Computed properties of InGaSb2 (C2)

The starting structure is that of InSb (F-43m), with 1/2 of the In replaced by Ga in one ordered arrangement.

How was it computed?
We optimised the atoms and lattice with plane-wave PBEsol, keeping the symmetry. For comparison we relaxed it with the machine-learned potential PET-MAD-S 1.6+D3(BJ) and r2SCAN+rVV10.

Computing times, on virtual CPUs of a shared Intel Xeon (Granite Rapids) server
Method | k-points | One run
PBEsol | 4×4×3 | 5.5 min on 1 CPU
r2SCAN+rVV10 | 4×4×3 | 81 s on 2 CPUs
PET-MAD-S 1.6+D3(BJ) | n/a | under 1 s on 1 CPU
One run is the wall time to compute the 12-atom cell from scratch, at fixed geometry with those k-points, plus any analysis of its bands, orbitals and charges, which differs between methods.

The hardness isn't simulated, but is estimated as 0.151 times the shear modulus, by Teter's empirical rule. In tests on known covalent crystals, that was typically within 20% of the measured hardness, and at times 50% off. It leaves out the hardening of real samples by alloying, dopants and other defects.

What does the calculation predict?
Formation energy (eV/atom): PBEsol gives −0.087, PET-MAD-S 1.6+D3(BJ) gives −0.199, r2SCAN+rVV10 gives −0.191
Bulk modulus (GPa): PBEsol gives 47, PET-MAD-S 1.6+D3(BJ) gives 46
Vickers hardness estimate (GPa): PBEsol gives 3.6, PET-MAD-S 1.6+D3(BJ) gives 3.7
Shear modulus (GPa): PBEsol gives 24, PET-MAD-S 1.6+D3(BJ) gives 25

What is known of its stability?
At 0 K, PBEsol finds no imaginary vibration at the zone centre.

Where are the atoms?
data_InGaSb2
_symmetry_space_group_name_H-M 'C2'
_symmetry_Int_Tables_number 5
_cell_length_a 14.098
_cell_length_b 6.295
_cell_length_c 8.963
_cell_angle_alpha 90
_cell_angle_beta 108.27
_cell_angle_gamma 90
loop_
_atom_site_label
_atom_site_fract_x
_atom_site_fract_y
_atom_site_fract_z
Ga1 0.1681 0.4985 0.343
Ga2 0 0.9972 0.5
In1 0 0.0011 0
In2 0.3343 0.0002 0.1745
Sb1 0.0079 0.7499 0.2648
Sb2 0.1677 0.2692 0.0944
Sb3 0.1655 0.233 0.5737